Computed properties of Zr2AgGa3 (R-3m)

Zr2AgGa3 was modelled from Zr2AuAl3 (R-3m) by replacing Al by Ga, then replacing Au by Ag.

Method
VASP relaxed the cell in r2SCAN, with PBE PAW potentials (Ga_d, Zr_sv, Ag), a 500 eV cutoff, Gaussian smearing of 0.1 eV. That geometry also served for the hybrid HSE06 (VASP) and LDA+SOC (GPAW). A copy was also relaxed with PBEsol (VASP).

Computing times, on virtual CPUs of a shared Intel Xeon server
Method | k-points | One run
r2SCAN (VASP) | 8×8×8 | not given
r2SCAN (GPAW) | 8×8×8 | 3 min on 4 CPUs
PBEsol (VASP) | 8×8×8 | not given
LDA+SOC (GPAW) | 8×8×8 | 2.2 min on 2 CPUs
SCAN (VASP) | 8×8×8 | not given
mBEEF (VASP) | 8×8×8 | not given
HSE06 (VASP) | 6×6×6 | not given
MN12-SX (VASP) | 6×6×6 | not given
One run is the wall time to compute the 6-atom cell from scratch, at fixed geometry with those k-points, plus any analysis of its bands, orbitals and charges, which differs between methods. HSE06 (VASP) takes its exact exchange from every second k-point along each axis. MN12-SX (VASP) takes its exact exchange from every second k-point along each axis.

HSE06 tends to make a metal's bands too wide and its moments too large, so a GGA is often nearer to measurement. The density of states is a broadened average over interpolated bands, and can be 20% or more from the value at the Fermi level itself.

Structure
The crystal is trigonal (R-3m). Its primitive cell in JSON:
{"lattice_angstrom": [[-2.5979, -3.7279, 2.6603], [-5.2652, 0.0293, 0.0], [-2.5979, -3.7279, -2.6603]], "species": ["Ga", "Ga", "Ga", "Zr", "Zr", "Ag"], "fractional": [[0.0, 0.0, 0.5], [0.5, 0.0, 0.0], [0.0, 0.5, 0.0], [0.3762, 0.3762, 0.3762], [0.6238, 0.6238, 0.6238], [0.0, 0.0, 0.0]]}

Stability
At 0 K, the machine-learned potential PET-OMat-S finds no imaginary vibration in a supercell of 48 atoms.

Properties
Property | r2SCAN | HSE06 | PBEsol | LDA+SOC
Formation energy (eV/atom) | −0.459 | n/a | −0.477 | n/a
Volume per atom (Å³) | 17.47 | n/a | 17.09 | n/a
Density of states at E_F (states/eV per atom) | 0.51 | 0.34 | 0.55 | 0.58

It has no band gap in r2SCAN, and the states at the Fermi level are mainly Zr d. It has none in HSE06 or MN12-SX either.